Relaxed structures: AuSn2Sb2

One point defect at a time was put into AuSn2Sb2: Au-on-Sb antisite; Au interstitial. The perfect cell has 30 atoms. Its lattice was held, and the atoms relaxed.

AuSn2Sb2 (P-1), relaxed in PBEsol:
{"group": "P-1", "cell": {"a": 6.421, "b": 6.624, "c": 6.805, "alpha": 80.88, "beta": 61.85, "gamma": 90.0}, "sites": [["Au", "2i", 0.2416, 0.7511, 0.0015], ["Sb", "2i", 0.2911, 0.0584, 0.2865], ["Sb", "2i", 0.4217, 0.5584, 0.2881], ["Sn", "2i", 0.041, 0.6253, 0.7419], ["Sn", "2i", 0.2187, 0.125, 0.7402]]}

A neutral Au-on-Sb antisite in AuSn2Sb2 (P-1), 30-atom cell, relaxed in PBEsol (doubtful: the result may have an error that comes from the set-up or the analysis):
30
Lattice="5.3757 3.2104 -6.0565 -0.5997 -6.4207 -6.5966 -6.5752 3.2104 -7.1367" pbc="T T T"
Sn -3.183 -0.455 -15.831
Au -1.337 1.571 -14.84
Sb -3.012 -2.872 -13.924
Sn 0.205 -0.579 -13.87
Sb -5.535 -0.483 -13.208
Sn -2.703 0.457 -12.552
Sb 0.585 2.734 -12.618
Sn 3.276 -2.72 -11.849
Au -0.959 -1.541 -11.461
Au -0.94 4.877 -11.409
Sn -5.376 -2.601 -11.076
Sb -2.726 2.888 -10.642
Sb -2.624 -3.561 -10.525
Sn 0.619 0.536 -10.519
Sb 3.386 -0.332 -9.997
Sb -5.15 0.47 -9.914
Au 0.887 -2.738 -9.476
Sb 0.793 3.661 -9.354
Sn -2.342 -0.462 -9.214
Sn 3.602 2.725 -8.601
Au -0.677 -4.918 -8.058
Au -0.625 1.531 -8.146
Sn -5.128 2.523 -7.758
Sn 0.838 -0.816 -7.417
Sb -2.409 -2.849 -7.347
Sb 3.493 0.319 -6.697
Sb 1.129 2.783 -6.029
Sn -1.982 0.487 -5.877
Au -0.264 -1.458 -4.784
Sn 1.17 0.824 -3.853

A neutral Au interstitial in AuSn2Sb2 (P-1), 30-atom cell, relaxed in PBEsol:
31
Lattice="5.3757 3.2104 -6.0565 -0.5997 -6.4207 -6.5966 -6.5752 3.2104 -7.1367" pbc="T T T"
Sn -2.944 -0.583 -15.852
Au -1.472 1.602 -14.839
Sn 0.27 -0.499 -13.946
Sb -2.903 -2.75 -13.819
Sb -5.448 -0.445 -13.337
Sb 0.608 2.565 -12.781
Sn -2.793 0.631 -12.55
Sb 0.626 -3.502 -12.417
Sn 3.306 -2.408 -12.072
Au -1.246 -1.539 -11.758
Au -1.39 4.972 -11.726
Sn -5.549 -2.442 -11.108
Sn 0.439 0.47 -10.676
Sb -2.547 2.753 -10.442
Sb -2.578 -3.592 -10.278
Sb 3.195 -0.416 -9.903
Sb -5.195 0.47 -9.889
Sb 0.911 -2.835 -9.333
Sn -2.479 -0.605 -9.317
Sb 0.991 3.417 -8.901
Sn 3.743 2.575 -8.679
Au -0.89 1.489 -8.424
Au -0.737 -4.875 -8.345
Sn -5.096 2.646 -7.825
Sn 0.941 -0.527 -7.378
Sb -2.364 -2.548 -7.037
Sb 3.672 0.523 -6.567
Sn -1.604 0.597 -5.903
Au -4.045 1.507 -5.234
Au -0.355 -1.685 -4.902
Sn 1.281 0.504 -4.015
